Crystal record: CsInMn2F10 (Pmma)

The starting structure is that of RbIn3F10 (Pmma), with the In on one of its sites replaced by Mn, and Rb replaced by Cs.

VASP relaxed the atoms and the lattice in PBE+U, with PBE PAW potentials (F, Mn_pv, In_d, Cs_sv), a 520 eV cutoff, Gaussian smearing of 0.05 eV, U = 3.9 eV on Mn d and 3×3×3 k-points along the computed cell's own vectors. r2SCAN was run once at that geometry, with no U, from the same starting spins. The spins are collinear and spin–orbit coupling is left out, so no moment has an orbital part. An atom's moment is the part within a sphere round it, so the atoms' moments needn't add up to the cell's. In a test, such moments on V to Ni lay typically 0.2 to 0.4 μB from measured ordered moments. In a test, a search of spin orders like the one below ended with antiparallel spins for three in four known antiferromagnets, and with parallel ones for seven in eight ferromagnets.

Computing times, on virtual CPUs of a shared Intel Xeon server
Method | k-points | Work | Runs | Total CPU time
PBE+U (VASP) | 3×3×3 | 1 cell of 28 atoms, relaxed | 5 | 5.7 h
r2SCAN (VASP) | 3×3×3 | 1 cell of 28 atoms, fixed geometry | 1 | 86 min
A total includes any relaxation, mostly from another method's geometry, and further runs for band edges, spin states, other properties or references, whose cells and meshes can differ.

A machine-learned potential finds that the relaxed structure, once disturbed, distorts and gains about 87 meV per atom or more. In a metal, r2SCAN tends to overstate moments. The PBE+U formation energy is against the pure elements, each relaxed by the same method but with no U on Mn. It includes the fitted corrections of Wang et al. (2021) that the Materials Project uses: −0.462 eV for each F and −1.668 eV for each Mn. In a test on known compounds, such values lay typically 0.05 eV per atom from measured enthalpies, and over 0.18 in one case of ten. It doesn't show whether the crystal is stable against other compounds.

Net spin moment of the 28-atom cell: PBE+U gives 16.00 μB, r2SCAN gives 16.00 μB
Formation energy: PBE+U gives −2.753 eV/atom
Volume: PBE+U gives 14.63 Å³ per atom

In PBE+U the state given has parallel spins, and no gap or one of under 0.1 eV. Its spins started with sizes of 5 μB on Mn. The crystal was first relaxed from a start with parallel spins, and two other patterns of signs were then tried at that geometry. The first state is the one given. The nearest other had antiparallel spins that cancel, and lay 36 meV per atom of Mn above it. An order that wasn't tried may lie lower. The relaxation kept the symmetry of the atoms and their starting spins. Any distortions of under 0.02 Å were then averaged out.

The crystal is orthorhombic (Pmma). Its 28-atom cell in POSCAR format:
CsInMn2F10
1.0
7.8084 0 0
0 7.501 0
0 0 6.9942
F Mn In Cs
20 4 2 2
Direct
0.0461 0.2011 0.2012
0.4539 0.7989 0.2012
0.9539 0.2011 0.7988
0.5461 0.7989 0.7988
0.4539 0.2011 0.2012
0.0461 0.7989 0.2012
0.5461 0.2011 0.7988
0.9539 0.7989 0.7988
0 0 0.5
0.5 0 0.5
0.75 0 0.1026
0.25 0 0.8974
0.9928 0.5 0.6643
0.5072 0.5 0.6643
0.0072 0.5 0.3357
0.4928 0.5 0.3357
0.75 0.7306 0.4639
0.75 0.2694 0.4639
0.25 0.7306 0.5361
0.25 0.2694 0.5361
0.5 0.2667 0.5
0 0.7333 0.5
0 0.2667 0.5
0.5 0.7333 0.5
0.5 0 0
0 0 0
0.75 0.5 0.0089
0.25 0.5 0.9911

Spin moments in μB, in the same order of atoms:
PBE+U: 0.01 0.01 0.01 0.01 0.01 0.01 0.01 0.01 −0.04 −0.04 0.00 0.00 −0.01 −0.01 −0.01 −0.01 −0.04 −0.04 −0.04 −0.04 3.97 3.97 3.97 3.97 0.01 0.01 0.00 0.00
r2SCAN: 0.00 0.00 0.00 0.00 0.00 0.00 0.00 0.00 −0.05 −0.05 0.00 0.00 0.03 0.03 0.03 0.03 0.00 0.00 0.00 0.00 3.88 3.88 3.88 3.88 0.01 0.01 0.00 0.00